Computed properties of Ba8CuAu3 (C2/m)

This crystal was derived from Ba2Ag (I4/mmm) by replacing Ag by Cu, then replacing 75% of the Cu by Au in an ordered pattern.

Structure relaxed by r2SCAN in a DFT program. Also run on that structure: the hybrid HSEsol+SOC. Relaxed separately: PBEsol and the machine-learned potential PET-MAD-S 1.6.

Computing times, on virtual CPUs of a shared Intel Xeon server
Method | k-points | One run
r2SCAN | 4×4×4 | 5.1 min on 4 CPUs
PBEsol | 4×4×4 | 2.2 min on 2 CPUs
HSEsol+SOC | 4×4×4 | 13 min on 16 CPUs
PET-MAD-S 1.6 | n/a | under 1 s on 1 CPU
One run is the wall time to compute the 12-atom cell from scratch, at fixed geometry with those k-points, plus any analysis of its bands, orbitals and charges, which differs between methods.

HSEsol+SOC tends to make a metal's bands too wide and its moments too large, so a GGA is often nearer to measurement. HSEsol is HSE06's screened hybrid on PBEsol in place of PBE. The density of states is a broadened average over interpolated bands, and can be 20% or more from the value at the Fermi level itself. The k-mesh alone can make changes of about 3% in the density of states, so its trend here is hardly resolved.

The crystal is monoclinic (C2/m). Its primitive cell in POSCAR format:
Ba8CuAu3
1.0
2.025 -2.025 7.6172
-8.1031 -0.004 -0.0002
-0.004 -8.1031 0.0002
Au Cu Ba
3 1 8
Direct
0 0 0
0 0 0.5
0 0.5 0.5
0 0.5 0
0.7554 0.189 0.8118
0.7538 0.1888 0.3112
0.7564 0.6881 0.8119
0.7554 0.6882 0.311
0.2446 0.811 0.1882
0.2462 0.8112 0.6888
0.2436 0.3119 0.1881
0.2446 0.3118 0.689

At 0 K, r2SCAN finds no imaginary vibration at the zone centre.

Property | r2SCAN | HSEsol+SOC | PBEsol | PET-MAD-S 1.6
Formation energy (eV/atom) | −0.404 | n/a | −0.352 | −0.421
Volume per atom (Å³) | 41.68 | n/a | 38.65 | 41.37
Bulk modulus (GPa) | n/a | n/a | n/a | 21
Density of states within 0.4 eV of E_F (states/eV per atom) | 0.90 | 0.81 | 0.90 | n/a

It has no band gap in r2SCAN. It has none in HSEsol+SOC either.